Relaxed structures: Nb

In pure Nb, a fraction x of the Nb atoms was replaced by W. Every composition used one cell of 4 atoms, and the atoms and the lattice relaxed.

NbW (Pm-3m), relaxed in LAK (VASP):
{"group": "Pm-3m", "cell": {"a": 3.273}, "sites": [["Nb", "1b", 0.5, 0.5, 0.5], ["W", "1a", 0, 0, 0]]}

W (Im-3m), relaxed in LAK (VASP):
{"group": "Im-3m", "cell": {"a": 3.208}, "sites": [["W", "2a", 0, 0, 0]]}
